Crystal record: Li2AgPSe3S (Cm)

Li2AgPSe3S was derived from Li2AgAsS4 (I-42m) by replacing As by P, then replacing 75% of the S by Se in an ordered pattern.

Method
Structure relaxed by r2SCAN in a DFT program. Also run on that structure: the hybrid HSE06. Relaxed separately: PBEsol and the machine-learned potential SevenNet-0.

Computing times, on virtual CPUs of a shared AMD EPYC server
Method | k-points | One run
r2SCAN | 6×6×6 | 3 min on 1 CPU
PBEsol | 6×6×6 | 85 s on 1 CPU
HSE06 | 4×4×4 | 73 s on 2 CPUs
SevenNet-0 | n/a | under 1 s on 1 CPU
One run is the wall time to compute the 8-atom cell from scratch, at fixed geometry with those k-points, plus any analysis of its bands, orbitals and charges, which differs between methods.

The formation energy's elemental references include orthorhombic P and the S8 molecule.

Structure
The crystal is monoclinic (Cm). Its primitive cell in extended XYZ format, in Å:
8
Lattice="2.8989 5.2829 -2.9394 -2.9394 5.2829 2.8989 2.9175 -5.3035 2.9175" pbc="T T T"
Li -0.152 2.57 2.939
Li 2.939 2.57 -0.152
Se 1.609 -1.297 4.138
Se 1.702 1.395 1.702
Se 4.138 -1.297 1.609
S 1.224 6.463 1.224
P 0.022 5.316 0.022
Ag 0.045 0.048 0.045

Li has 1 S at 2.40 and 3 Se at 2.51 to 2.52 Å; Ag has 1 S at 2.66 and 3 Se at 2.69 to 2.70 Å; P has 1 S at 2.05 and 3 Se at 2.22 to 2.23 Å.

Properties
Property | r2SCAN | HSE06 | PBEsol | SevenNet-0
Band gap (eV) | 1.86 | 2.53 | 1.42 | n/a
Formation energy (eV/atom) | −0.695 | n/a | −0.568 | −0.588
Volume per atom (Å³) | 22.34 | n/a | 21.60 | 23.52
Mean static permittivity | 8.3 | n/a | 9.2 | n/a
Bulk modulus (GPa) | n/a | n/a | 35 | 19
Harmonic-mean electron mass (m_e) | n/a | n/a | 0.461 | n/a

In r2SCAN the gap is indirect.

Stability
At 0 K, r2SCAN finds no imaginary vibration at the zone centre.